Relaxed structures: Ni3CoN

In Ni3CoN, every Ni atom was replaced by Al, Mn or Cu. Each began in the structure of Ni3CoN, and the atoms and the lattice relaxed within its symmetry.

Ni3CoN (R3m), spin-polarized, unstable to distortion according to a learned potential, relaxed in PBE (Quantum ESPRESSO):
{"group": "R3m", "cell": {"a": 5.35, "c": 6.447}, "sites": [["Co", "3a", 0, 0, 0.7342], ["N", "3a", 0, 0, 0.9986], ["Ni", "9b", 0.1796, 0.3591, 0.0891]]}

Mn3CoN (R3m), spin-polarized, unstable to distortion according to a learned potential, relaxed in PBE (Quantum ESPRESSO):
{"group": "R3m", "cell": {"a": 5.272, "c": 6.774}, "sites": [["Co", "3a", 0, 0, 0.7205], ["Mn", "9b", 0.1773, 0.3545, 0.0988], ["N", "3a", 0, 0, 0.9832]]}

Cu3CoN (R3m), held on the lattice of Ni3CoN, spin-polarized, relaxed in PBE (Quantum ESPRESSO):
{"group": "R3m", "cell": {"a": 5.349, "c": 6.448}, "sites": [["Co", "3a", 0, 0, 0.7376], ["Cu", "9b", 0.1848, 0.3696, 0.0885], ["N", "3a", 0, 0, 0.9969]]}
